Relaxed structures: Nb3B2

In Nb3B2, one Nb atom in 18 (6-fold site) was replaced by Cr, Hf or W. All runs used one cell of 30 atoms, in which the atoms and the lattice relaxed.

Nb3B2 (P4/mbm), relaxed in PBE (VASP):
{"group": "P4/mbm", "cell": {"a": 6.212, "c": 3.297}, "sites": [["B", "4g", 0.1055, 0.3945, 0], ["Nb", "2a", 0, 0, 0], ["Nb", "4h", 0.1783, 0.6783, 0.5]]}

Nb3B2 (P4/mbm), relaxed in r2SCAN (VASP):
{"group": "P4/mbm", "cell": {"a": 6.232, "c": 3.311}, "sites": [["B", "4g", 0.1052, 0.3948, 0], ["Nb", "2a", 0, 0, 0], ["Nb", "4h", 0.1782, 0.6782, 0.5]]}

Cr substituting for Nb (6-fold site) in Nb3B2 (P4/mbm), 1 in 18, relaxed in PBE (VASP):
{"group": "Amm2", "cell": {"a": 9.839, "b": 8.746, "c": 8.747}, "sites": [["B", "2b", 0.5, 0, 0.1056], ["B", "2b", 0.5, 0, 0.8943], ["B", "4c", 0.1641, 0, 0.107], ["B", "4c", 0.1661, 0, 0.8934], ["B", "4e", 0.5, 0.1058, 0.4996], ["B", "8f", 0.1635, 0.1046, 0.498], ["Cr", "2a", 0, 0, 0.3265], ["Nb", "2a", 0, 0, 0.6769], ["Nb", "4c", 0.3317, 0, 0.3216], ["Nb", "4c", 0.3321, 0, 0.6778], ["Nb", "4d", 0, 0.1786, 0.0005], ["Nb", "4e", 0.5, 0.2496, 0.75], ["Nb", "8f", 0.1631, 0.247, 0.2509], ["Nb", "8f", 0.3321, 0.1783, 0.0004]]}

Hf substituting for Nb (6-fold site) in Nb3B2 (P4/mbm), 1 in 18, relaxed in PBE (VASP):
{"group": "Amm2", "cell": {"a": 9.919, "b": 8.799, "c": 8.808}, "sites": [["B", "2b", 0.5, 0, 0.1048], ["B", "2b", 0.5, 0, 0.8944], ["B", "4c", 0.167, 0, 0.895], ["B", "4c", 0.1686, 0, 0.1039], ["B", "4e", 0.5, 0.1051, 0.5003], ["B", "8f", 0.1681, 0.1054, 0.5013], ["Hf", "2a", 0, 0, 0.3207], ["Nb", "2a", 0, 0, 0.6805], ["Nb", "4c", 0.3338, 0, 0.6785], ["Nb", "4c", 0.3338, 0, 0.3214], ["Nb", "4d", 0, 0.179, 0.9997], ["Nb", "4e", 0.5, 0.2497, 0.2498], ["Nb", "8f", 0.1686, 0.2488, 0.7497], ["Nb", "8f", 0.3339, 0.1783, 0.9996]]}

W substituting for Nb (6-fold site) in Nb3B2 (P4/mbm), 1 in 18, relaxed in PBE (VASP):
{"group": "Amm2", "cell": {"a": 9.872, "b": 8.783, "c": 8.754}, "sites": [["B", "2b", 0.5, 0, 0.1059], ["B", "2b", 0.5, 0, 0.8943], ["B", "4c", 0.1646, 0, 0.1078], ["B", "4c", 0.1663, 0, 0.8943], ["B", "4e", 0.5, 0.1058, 0.4995], ["B", "8f", 0.1652, 0.1055, 0.4986], ["Nb", "2a", 0, 0, 0.6774], ["Nb", "4c", 0.3325, 0, 0.3216], ["Nb", "4c", 0.333, 0, 0.6779], ["Nb", "4d", 0, 0.1782, 0.0004], ["Nb", "4e", 0.5, 0.2497, 0.75], ["Nb", "8f", 0.1655, 0.2497, 0.2502], ["Nb", "8f", 0.3327, 0.1782, 0.0003], ["W", "2a", 0, 0, 0.3227]]}

W substituting for Nb (6-fold site) in Nb3B2 (P4/mbm), 1 in 18, relaxed in r2SCAN (VASP):
{"group": "Amm2", "cell": {"a": 9.904, "b": 8.808, "c": 8.781}, "sites": [["B", "2b", 0.5, 0, 0.1056], ["B", "2b", 0.5, 0, 0.8947], ["B", "4c", 0.1642, 0, 0.108], ["B", "4c", 0.1663, 0, 0.8946], ["B", "4e", 0.5, 0.1056, 0.4995], ["B", "8f", 0.1646, 0.105, 0.4981], ["Nb", "2a", 0, 0, 0.6769], ["Nb", "4c", 0.3324, 0, 0.3218], ["Nb", "4c", 0.3328, 0, 0.6776], ["Nb", "4d", 0, 0.178, 0.0006], ["Nb", "4e", 0.5, 0.2497, 0.75], ["Nb", "8f", 0.1651, 0.2494, 0.2503], ["Nb", "8f", 0.3326, 0.178, 0.0004], ["W", "2a", 0, 0, 0.323]]}
